Relaxed structures: HfSiN2O

In HfSiN2O, one Si atom in 6 was replaced by Ga, In or Bi. All runs used one cell of 30 atoms, in which the atoms and the lattice relaxed.

HfSiN2O (P21), relaxed in r2SCAN:
{"group": "P2_1", "cell": {"a": 5.849, "b": 5.064, "c": 5.934, "beta": 118.19}, "sites": [["Hf", "2a", 0.0087, 0.2363, 0.6926], ["N", "2a", 0.1106, 0.8565, 0.6755], ["N", "2a", 0.3655, 0.3971, 0.9266], ["O", "2a", 0.2328, 0.7849, 0.1698], ["Si", "2a", 0.3443, 0.7325, 0.9667]]}

Ga substituting for Si in HfSiN2O (P21), 1 in 6, spin-polarized, relaxed in r2SCAN:
30
Lattice="-2.7004 5.1084 5.1886 -5.9846 -5.1645 0.0899 3.221 -5.1468 5.1587" pbc="T T T"
O -5.642 -4.051 1.269
Si -1.169 1.361 1.759
N -1.481 -1.942 1.915
N -1.314 0.546 3.277
Si -1.622 -6.414 3.496
N -1.299 -4.732 3.513
Si -1.613 -1.13 3.457
O -3.097 -1.486 4.017
O -3.114 -6.731 4.098
N -0.494 -7.124 4.613
N -6.449 -1.843 4.632
N -0.47 -1.8 4.559
Hf -0.777 1.376 5.096
Hf 1.302 -6.352 5.162
Hf -0.89 -3.725 5.197
Hf -6.855 1.225 5.173
Hf -4.596 -6.373 5.298
Hf -4.603 -1.257 5.288
N -4.882 -4.418 5.748
N 0.949 -4.44 5.747
N -5.015 0.634 5.746
O -2.108 1.081 6.412
O -2.319 -3.974 6.505
Si -3.869 -3.789 7.015
N -4.26 -7.248 7.124
N -4.215 -2.09 7.145
Ga -3.796 1.266 7.064
N -4.081 -4.686 8.469
Si -4.354 -6.383 8.616
O 0.138 -1.479 9.179

Ga substituting for Si in HfSiN2O (P21), 1 in 6, spin-polarized, relaxed in PBE:
30
Lattice="-2.7233 5.1975 5.2405 -6.0074 -5.2351 0.0862 3.2381 -5.2185 5.1872" pbc="T T T"
O -5.666 -4.057 1.27
Si -1.18 1.396 1.788
N -1.514 -1.949 1.894
N -1.313 0.549 3.3
Si -1.618 -1.16 3.429
Si -1.611 -6.502 3.512
N -1.276 -4.807 3.514
O -3.118 -6.787 4.134
O -3.099 -1.464 4.094
N -0.474 -7.225 4.625
N -0.461 -1.832 4.562
N -6.461 -1.902 4.653
Hf -0.792 1.379 5.132
Hf 1.317 -6.403 5.228
Hf -0.894 -3.761 5.202
Hf -6.887 1.283 5.225
Hf -4.624 -6.463 5.338
Hf -4.625 -1.274 5.343
N -4.921 -4.506 5.825
N 0.942 -4.466 5.795
N -5.079 0.609 5.819
O -2.152 1.097 6.427
O -2.332 -3.998 6.525
Si -3.885 -3.85 7.074
Ga -3.853 1.354 7.107
N -4.292 -7.341 7.186
N -4.254 -2.137 7.214
N -4.06 -4.757 8.545
Si -4.368 -6.469 8.692
O 0.14 -1.451 9.273

In substituting for Si in HfSiN2O (P21), 1 in 6, spin-polarized, relaxed in r2SCAN:
30
Lattice="-2.7033 5.2647 5.1634 -6.0334 -5.3446 0.091 3.1713 -5.2424 5.0457" pbc="T T T"
O -5.719 -4.12 1.302
N -1.645 -1.79 1.74
Si -1.202 1.469 1.776
In -1.083 -3.868 1.874
N -1.388 0.612 3.266
Si -1.679 -1.072 3.356
Si -1.647 -6.71 3.46
N -1.062 -5.084 3.633
O -3.176 -6.855 4.008
O -3.127 -1.509 3.965
N -0.489 -1.837 4.34
N -0.538 -7.502 4.52
N -6.545 -1.942 4.602
Hf 1.055 -6.249 4.837
Hf -0.723 1.441 5.034
Hf -0.96 -3.726 5.127
Hf -4.692 -6.552 5.171
Hf -4.678 -1.371 5.23
Hf -6.909 1.146 5.184
N -4.871 -4.577 5.611
N 0.858 -4.38 5.659
N -5.119 0.456 5.764
O -2.347 -4.027 6.465
O -1.888 1.099 6.47
Si -3.92 -3.927 6.925
N -4.411 -7.412 7.018
N -4.297 -2.228 7.073
N -4.179 -4.845 8.355
Si -4.498 -6.534 8.501
O 0.016 -1.365 9.058

In substituting for Si in HfSiN2O (P21), 1 in 6, spin-polarized, relaxed in PBE:
30
Lattice="-2.721 5.2956 5.2454 -6.0409 -5.3513 0.084 3.2242 -5.2956 5.1657" pbc="T T T"
O -5.723 -4.095 1.277
N -1.599 -1.812 1.82
Si -1.207 1.455 1.795
In -1.109 -3.869 1.892
N -1.346 0.599 3.302
Si -1.647 -1.111 3.401
Si -1.632 -6.709 3.535
N -1.217 -5.029 3.669
O -3.15 -6.967 4.136
O -3.098 -1.468 4.113
N -0.46 -1.848 4.47
N -0.484 -7.483 4.587
N -6.505 -1.966 4.616
Hf 1.201 -6.392 5.129
Hf -0.712 1.415 5.094
Hf -0.933 -3.767 5.213
Hf -6.941 1.232 5.217
Hf -4.669 -6.594 5.302
Hf -4.669 -1.352 5.33
N -4.866 -4.607 5.746
N 0.893 -4.458 5.784
N -5.165 0.495 5.802
O -1.937 1.072 6.485
O -2.326 -4.004 6.582
Si -3.907 -3.939 7.057
N -4.388 -7.47 7.165
N -4.315 -2.223 7.214
N -4.131 -4.877 8.505
Si -4.448 -6.587 8.668
O 0.094 -1.411 9.277

Bi substituting for Si in HfSiN2O (P21), 1 in 6, spin-polarized, relaxed in r2SCAN:
30
Lattice="-2.7912 5.3525 5.2447 -5.9066 -5.2647 0.1062 3.1908 -5.2983 5.0516" pbc="T T T"
O -5.599 -3.959 1.314
N -1.654 -1.602 1.732
Si -1.199 1.534 1.808
Bi -0.891 -3.734 1.898
N -1.337 0.67 3.297
Si -1.605 -6.744 3.448
Si -1.685 -1.02 3.361
N -1.078 -5.086 3.662
O -3.131 -6.878 4.01
O -3.137 -1.363 4.044
N -0.522 -1.858 4.361
N -0.476 -7.5 4.489
N -6.495 -1.825 4.71
Hf 1.123 -6.26 4.908
Hf -0.713 1.444 5.057
Hf -4.6 -6.518 5.233
Hf -0.953 -3.717 5.187
Hf -4.63 -1.222 5.326
Hf -6.896 1.316 5.277
N -4.762 -4.536 5.671
N 0.883 -4.342 5.674
N -5.083 0.625 5.907
O -1.96 0.742 6.345
O -2.289 -3.921 6.586
Si -3.872 -3.856 7.013
N -4.295 -7.331 7.105
N -4.329 -2.166 7.136
N -4.119 -4.767 8.456
Si -4.431 -6.467 8.598
O -0.04 -1.357 9.134

Bi substituting for Si in HfSiN2O (P21), 1 in 6, spin-polarized, relaxed in PBE:
30
Lattice="-2.759 5.3913 5.2678 -5.9816 -5.3808 0.1101 3.1853 -5.3659 5.1204" pbc="T T T"
O -5.652 -4.054 1.32
N -1.649 -1.63 1.741
Si -1.19 1.53 1.821
Bi -1.019 -3.805 1.969
N -1.311 0.655 3.329
Si -1.676 -1.05 3.387
Si -1.638 -6.89 3.512
N -1.043 -5.245 3.765
O -3.179 -6.991 4.082
O -3.141 -1.383 4.088
N -0.517 -1.926 4.391
N -6.516 -1.907 4.696
Hf 1.086 -6.367 4.973
Hf -0.707 1.488 5.088
Hf -0.949 -3.802 5.24
Hf -4.679 -6.653 5.291
Hf -6.929 1.251 5.279
Hf -4.659 -1.308 5.366
N -4.846 -4.66 5.734
N 0.874 -4.446 5.771
N -5.13 0.539 5.947
O -1.963 0.931 6.438
O -2.331 -4.022 6.605
Si -3.921 -3.969 7.064
N -4.385 -7.502 7.163
N -4.365 -2.26 7.197
N -4.148 -4.901 8.513
Si -4.483 -6.609 8.66
O -0.026 -1.368 9.21
N -3.255 -2.277 9.814
